CsBH2F2 (P-4m2)

CsBH2F2 was built from CsBH4 (F-43m) by replacing 50% of the H by F in an ordered pattern, then rearranging the H and F atoms into a pattern of space group Pmm2.

Our DFT code relaxed the cell in HSE06, with our DFT code's soft PAW datasets, plane waves to 420 eV, Gaussian smearing of 0.02 eV. That geometry also served for RPA@r2SCAN (VASP). A copy was also relaxed with r2SCAN (our DFT code).

Computing times, on virtual CPUs of a shared AMD EPYC server
Method | k-points | One run
HSE06 (our DFT code) | 6×5×4 | 85 s on 2 CPUs
HSE06 (VASP) | 3×3×2 | not given
r2SCAN (our DFT code) | 6×5×4 | 56 s on 1 CPU
rSCAN (GPAW) | 6×5×4 | not given
TASK (VASP) | 6×5×4 | not given
DD-r2SCANH (our DFT code) | 3×3×2 | 73 s on 1 CPU
RPA@r2SCAN (VASP) | n/a | not given
One run is the wall time to compute the 12-atom cell from scratch, at fixed geometry with those k-points, plus any analysis of its bands, orbitals and charges, which differs between methods. One run of DD-r2SCANH (our DFT code) leaves out the run for its permittivity. Semilocal runs correct the energies, forces and stresses of HSE06 (VASP) for a coarse k-mesh, and a single run's time leaves them out. The RPA's time for a cell covers about twenty starts of its program, on the primitive cell and several k-meshes, which count as one run.

The RPA's numerical error is about 5 meV per atom in a crystal with a clear gap and 15 in one without, or at times three times that, so it doesn't resolve smaller differences.

{"space_group": "P-4m2 (No. 115)", "abc_angstrom": [5.374, 5.374, 7.577], "angles": [90, 90, 90], "sites": [["H", "4j", 0.3091, 0, 0.124], ["F", "4k", 0.5, 0.2135, 0.3274], ["B", "2g", 0.5, 0, 0.2148], ["Cs", "2g", 0, 0.5, 0.2735]]}

At 0 K, PBEsol in our DFT code finds no imaginary vibration at the zone centre, though the machine-learned potential SevenNet-l3i5 finds it unstable, with imaginary vibration in a supercell of 48 atoms (down to 28i cm⁻¹). In HSE06 another ordering, of space group P-4m2, lies 77 meV/atom lower. In RPA@r2SCAN (VASP), at the HSE06 geometry, another ordering, of space group Imm2, lies 6 meV/atom lower.

Method | Band gap (eV) | Formation energy (eV/atom) | Volume per atom (Å³) | Harmonic-mean electron mass (m_e)
HSE06 | 6.24 | −1.720 | 18.24 | n/a
r2SCAN | 5.48 | −1.773 | 17.48 | 0.848
RPA@r2SCAN | n/a | −1.752 | n/a | n/a

In HSE06 the gap is indirect. The hybrid DD-r2SCANH in our DFT code disagrees on the band gap, giving 9.24 eV. TASK in the program GPAW has no result, as it didn't converge within the allowed steps. The cohesive energies that follow leave out zero-point motion and spin-orbit coupling. Auxiliary-field quantum Monte Carlo (AFQMC, in our DFT code with VASP) gives a cohesive energy of 3.97 ± 0.07 eV/atom at the HSE06 geometry, while PBEsol gives 4.11, r2SCAN gives 3.96, Hartree-Fock gives 3.04 and the RPA on Hartree-Fock's orbitals gives 3.81.